Relaxed structures: HfCr2Al5

One point defect at a time was put into HfCr2Al5: Hf-on-Al antisite (next to 8 Al and 4 Hf); Hf vacancy. The perfect cell has 32 atoms. Its lattice was held, and the atoms relaxed.

HfCr2Al5 (C2/m), relaxed in r2SCAN:
{"group": "C2/m", "cell": {"a": 5.495, "b": 5.702, "c": 8.146, "beta": 109.14}, "sites": [["Al", "2b", 0, 0.5, 0], ["Al", "8j", 0.111, 0.2642, 0.7199], ["Cr", "4i", 0.197, 0, 0.4864], ["Hf", "2a", 0, 0, 0]]}

HfCr2Al5 (C2/m), relaxed in PBEsol:
{"group": "C2/m", "cell": {"a": 5.486, "b": 5.705, "c": 8.103, "beta": 109.14}, "sites": [["Al", "2b", 0, 0.5, 0], ["Al", "8j", 0.1109, 0.2651, 0.7192], ["Cr", "4i", 0.1964, 0, 0.4864], ["Hf", "2a", 0, 0, 0]]}

A neutral Hf-on-Al antisite (next to 8 Al and 4 Hf) in HfCr2Al5 (C2/m), 32-atom cell, relaxed in r2SCAN:
{"group": "C2/m", "cell": {"a": 10.99, "b": 11.405, "c": 8.197, "beta": 110.15}, "sites": [["Al", "2a", 0, 0, 0], ["Al", "4e", 0.25, 0.25, 0], ["Al", "8j", 0.0543, 0.1338, 0.7175], ["Al", "8j", 0.056, 0.3678, 0.7214], ["Al", "8j", 0.1958, 0.3793, 0.2784], ["Al", "8j", 0.1964, 0.1175, 0.284], ["Cr", "4i", 0.1036, 0.5, 0.504], ["Cr", "4i", 0.104, 0, 0.5148], ["Cr", "8j", 0.1438, 0.25, 0.489], ["Hf", "2b", 0, 0.5, 0], ["Hf", "4g", 0, 0.2414, 0], ["Hf", "4i", 0.2406, 0, 0.9962]]}

A neutral Hf-on-Al antisite (next to 8 Al and 4 Hf) in HfCr2Al5 (C2/m), 32-atom cell, relaxed in PBEsol:
{"group": "C2/m", "cell": {"a": 10.972, "b": 11.409, "c": 8.161, "beta": 110.28}, "sites": [["Al", "2a", 0, 0, 0], ["Al", "4e", 0.25, 0.25, 0], ["Al", "8j", 0.054, 0.1342, 0.7171], ["Al", "8j", 0.0556, 0.3676, 0.7208], ["Al", "8j", 0.1959, 0.38, 0.2789], ["Al", "8j", 0.1966, 0.117, 0.2843], ["Cr", "4i", 0.1034, 0.5, 0.5042], ["Cr", "4i", 0.1036, 0, 0.5148], ["Cr", "8j", 0.1445, 0.2499, 0.4888], ["Hf", "2b", 0, 0.5, 0], ["Hf", "4g", 0, 0.2418, 0], ["Hf", "4i", 0.2411, 0, 0.9961]]}
